MoPd2Au2 (P-3m1)

The starting structure is a calculated one from the Alexandria database (agm005965155).

How was it computed?
We optimised the atoms and lattice with plane-wave r2SCAN in our DFT code, keeping the symmetry. For comparison we relaxed it with PBEsol (our DFT code), the machine-learned potential SevenNet-l3i5 and the hybrid HSE06 (our DFT code).

Computing times, on virtual CPUs of a shared AMD EPYC server
Method | k-points | One run
r2SCAN (our DFT code) | 14×14×3 | 37 s on 1 CPU
r2SCAN (VASP) | 14×14×3 | not given
PBEsol (our DFT code) | 14×14×3 | 19 s on 1 CPU
r2SCAN+SOC (VASP) | 14×14×3 | not given
LAK (VASP) | 14×14×3 | not given
OFR2 (VASP) | 14×14×3 | not given
HSE06 (our DFT code) | 11×11×3 | 44 s on 4 CPUs
G0W0@PBEsol (VASP) | 12×12×2 | not given
SevenNet-l3i5 | n/a | under 1 s on 1 CPU
PBEsol+DMFT (w2dynamics) | 20×20×4 | not given
One run is the wall time to compute the 5-atom cell from scratch, at fixed geometry with those k-points, plus any analysis of its bands, orbitals and charges, which differs between methods. G0W0@PBEsol (VASP) takes its exchange and screening from every second k-point along each axis. DMFT's k-points and times are for primitive cells, which can have fewer atoms, and one run covers its bands and all the iterations of its loop.

HSE06 tends to make a metal's bands too wide and its moments too large, so a GGA is often nearer to measurement. The density of states is a broadened average over interpolated bands, and can be 20% or more from the value at the Fermi level itself.

Where are the atoms?
{"space_group": "P-3m1 (No. 164)", "abc_angstrom": [2.807, 2.807, 11.805], "angles": [90, 90, 120], "sites": [["Mo", "1a", 0, 0, 0], ["Pd", "2d", 0.3333, 0.6667, 0.1853], ["Au", "2d", 0.6667, 0.3333, 0.3899]]}

What is known of its stability?
At 0 K, r2SCAN finds no imaginary vibration at the zone centre, though SevenNet-l3i5 finds it unstable, with imaginary vibration in a supercell of 80 atoms (down to 85i cm⁻¹).

What does the calculation predict?
Volume per atom (Å³): r2SCAN gives 16.10, PBEsol gives 15.68, SevenNet-l3i5 gives 16.50, HSE06 gives 16.01
Bulk modulus (GPa): PBEsol gives 196, SevenNet-l3i5 gives 139
Density of states at E_F (states/eV per atom): r2SCAN gives 0.75, PBEsol gives 0.80, HSE06 gives 0.60
Shear modulus (GPa): PBEsol gives 39, SevenNet-l3i5 gives 23
Debye temperature from elasticity (K): PBEsol gives 218, SevenNet-l3i5 gives 169
Highest phonon at Γ (cm⁻¹): r2SCAN gives 228, PBEsol gives 232, SevenNet-l3i5 gives 207, HSE06 gives 223

It has no band gap in r2SCAN, and the states at the Fermi level are mainly Mo d and Pd d. It has none in HSE06 either. Dynamical mean-field theory (PBEsol+DMFT in w2dynamics; U = 3.2 eV and J = 0.53 eV on Mo d; U = 5.1 eV and J = 0.7 eV on Pd d) describes the paramagnet at 600 K. Such results depend on U and J. The paramagnet is a Fermi liquid. It has a mass enhancement of 1.1 and no large unscreened d moment.